Crystal record: Pd3Pt3Si8 (P2/m)

Pd3Pt3Si8 was built from Pt3Ge4 (R-3m) by replacing 50% of the Pt by Pd in an ordered pattern, then rearranging the Pt and Pd atoms into a pattern of space group P2/m, then replacing Ge by Si.

How was it computed?
We optimised the atoms and lattice with plane-wave r2SCAN in VASP, keeping the symmetry. For comparison we relaxed it with PBEsol (VASP) and the machine-learned potential PET-OMat-S.

Computing times, on virtual CPUs of a shared Intel Xeon server
Method | k-points | One run
r2SCAN (VASP) | 9×5×4 | not given
r2SCAN (GPAW) | 9×5×4 | 6.4 min on 8 CPUs
PBEsol (VASP) | 9×5×4 | not given
MS-PBEl (VASP) | 9×5×4 | not given
r2SCAN+rVV10 (VASP) | 9×5×4 | not given
PET-OMat-S | n/a | under 1 s on 1 CPU
One run is the wall time to compute the 14-atom cell from scratch, at fixed geometry with those k-points, plus any analysis of its bands, orbitals and charges, which differs between methods.

The density of states is a broadened average over interpolated bands, and can be 20% or more from the value at the Fermi level itself.

Where are the atoms?
The crystal is monoclinic (P2/m). Its primitive cell in extended XYZ format, in Å:
14
Lattice="3.8181 0 0 0 -6.6594 0.0047 0 2.2185 -8.7347" pbc="T T T"
Si 0 -4.443 -3.615
Si 1.909 -1.124 -3.666
Si 0 0.01 -5.128
Si 1.909 -3.31 -5.078
Si 1.909 1.117 -7.497
Si 0 -2.236 -7.482
Si 1.909 -5.55 -1.246
Si 0 -2.197 -1.262
Pt 0 -6.656 -0.002
Pt 0 -4.422 -6.055
Pt 0 -0.012 -2.688
Pd 1.909 -3.326 -0.004
Pd 1.909 -1.11 -6.1
Pd 1.909 -3.323 -2.643

What does the calculation predict?
Formation energy (eV/atom): r2SCAN gives −0.408, PBEsol gives −0.490, PET-OMat-S gives −0.430
Volume per atom (Å³): r2SCAN gives 15.86, PBEsol gives 15.69, PET-OMat-S gives 16.17
Bulk modulus (GPa): PET-OMat-S gives 141
Density of states within 0.4 eV of E_F (states/eV per atom): r2SCAN gives 0.31, PBEsol gives 0.33

It has no band gap in r2SCAN, and the states at the Fermi level are mainly Si p, Pt d and Pd d.

What is known of its stability?
At 0 K, PET-OMat-S finds a vibration that is very soft or unstable.